Crystal record: AuNiSn (I4/mmm)

The starting structure is that of CuAuSn (I4/mmm), with Cu replaced by Ni.

We optimised the atoms and lattice with plane-wave r2SCAN in VASP, keeping the symmetry. For comparison we relaxed it with PBEsol (VASP) and the machine-learned potential PET-OMat-S.

Computing times, on virtual CPUs of a shared Intel Xeon server
Method | k-points | One run
r2SCAN (VASP) | 10×10×10 | not given
r2SCAN (GPAW) | 10×10×10 | 6.9 min on 8 CPUs
PBEsol (VASP) | 10×10×10 | not given
r2SCAN (VASP, second run) | 10×10×10 | not given
PET-OMat-S | n/a | under 1 s on 1 CPU
One run is the wall time to compute the 6-atom cell from scratch, at fixed geometry with those k-points, plus any analysis of its bands, orbitals and charges, which differs between methods.

The properties listed below are for a state with no moment on Ni. The density of states is a broadened average over interpolated bands, and can be 20% or more from the value at the Fermi level itself.

The crystal is tetragonal (I4/mmm). Its primitive cell in POSCAR format:
AuNiSn
1.0
0 -4.0643 0
-4.0643 0 0
2.0322 -2.0322 -6.2824
Ni Sn Au
2 2 2
Direct
0 0.5 0
0.5 0 0
0.6435 0.3565 0.7131
0.3565 0.6435 0.2869
0.8631 0.1369 0.2738
0.1369 0.8631 0.7262

At 0 K, PET-OMat-S finds no imaginary vibration in a supercell of 48 atoms.

Formation energy (eV/atom): r2SCAN gives −0.084, PBEsol gives −0.163, PET-OMat-S gives −0.131
Volume per atom (Å³): r2SCAN gives 17.30, PBEsol gives 16.96, PET-OMat-S gives 17.86
Bulk modulus (GPa): PET-OMat-S gives 103
Density of states at E_F (states/eV per atom): r2SCAN gives 0.64, PBEsol gives 0.66

It has no band gap in r2SCAN, and the states at the Fermi level are mainly Ni d.